Computed properties of Rb2CsRuF6 (Fm-3m)

This crystal was modelled from Rb2KRuF6 (Fm-3m) by replacing K by Cs.

How was it computed?
We optimised the atoms and lattice with plane-wave r2SCAN in VASP, keeping the symmetry. For comparison we relaxed it with PBEsol (GPAW) and the machine-learned potential SevenNet-l3i5.

Computing times, on virtual CPUs of a shared Intel Xeon server
Method | k-points | One run
r2SCAN (VASP) | 6×6×6 | not given
r2SCAN (GPAW) | 6×6×6 | 4.5 min on 8 CPUs
PBEsol (GPAW) | 6×6×6 | 2.8 min on 2 CPUs
TPSS (VASP) | 6×6×6 | not given
MN15-L (VASP) | 6×6×6 | not given
HSE03 (VASP) | 4×4×4 | not given
HSE06 (VASP) | 4×4×4 | not given
SevenNet-l3i5 | n/a | under 1 s on 1 CPU
PBEsol+DMFT (w2dynamics) | 8×8×8 | not given
One run is the wall time to compute the 10-atom cell from scratch, at fixed geometry with those k-points, plus any analysis of its bands, orbitals and charges, which differs between methods. DMFT's k-points and times are for primitive cells, which can have fewer atoms, and one run covers its bands and all the iterations of its loop.

A machine-learned potential finds that this structure, once disturbed, distorts and gains at least 52 meV per atom. r2SCAN often misses the gap of magnetic compounds like this one. The density of states is a broadened average over interpolated bands, and can be 20% or more from the value at the Fermi level itself. The spins were started parallel, and another order may lie lower. A review of the runs doubts the density of states, as the average over energy may be far from the value at the Fermi level itself, and can even change the other way.

Where are the atoms?
The crystal is cubic (Fm-3m). Its primitive cell in POSCAR format:
Rb2CsRuF6
1.0
0 4.728 4.728
4.728 0 4.728
4.728 4.728 0
F Cs Rb Ru
6 1 2 1
Direct
0.7113 0.2887 0.2887
0.2887 0.7113 0.7113
0.2887 0.7113 0.2887
0.7113 0.2887 0.7113
0.2887 0.2887 0.7113
0.7113 0.7113 0.2887
0 0 0
0.25 0.25 0.25
0.75 0.75 0.75
0.5 0.5 0.5

What is known of its stability?
At 0 K, SevenNet-l3i5 finds it unstable, with imaginary vibration at the zone centre (down to 83i cm⁻¹).

What does the calculation predict?
Property | Method and value
Formation energy (eV/atom) | r2SCAN gives −2.525, PBEsol gives −2.271, SevenNet-l3i5 gives −2.348
Spin moment per atom (μB) | r2SCAN gives 0.10, PBEsol gives 0.10
Volume per atom (Å³) | r2SCAN gives 21.14, PBEsol gives 20.68, SevenNet-l3i5 gives 22.01
Density of states at E_F (states/eV per atom) | r2SCAN gives 0.82, PBEsol gives 0.81

It has no band gap in r2SCAN, and the states at the Fermi level are mainly Ru d. Dynamical mean-field theory (PBEsol+DMFT in w2dynamics; U = 4.8 eV and J = 0.62 eV on Ru d; a static U of 12 eV on F p) describes the paramagnet at 600 K. Such results depend on U and J. The paramagnet is an insulator, but the Monte Carlo doesn't settle the size of its gap. It has unscreened d moments of up to 1.0 μB.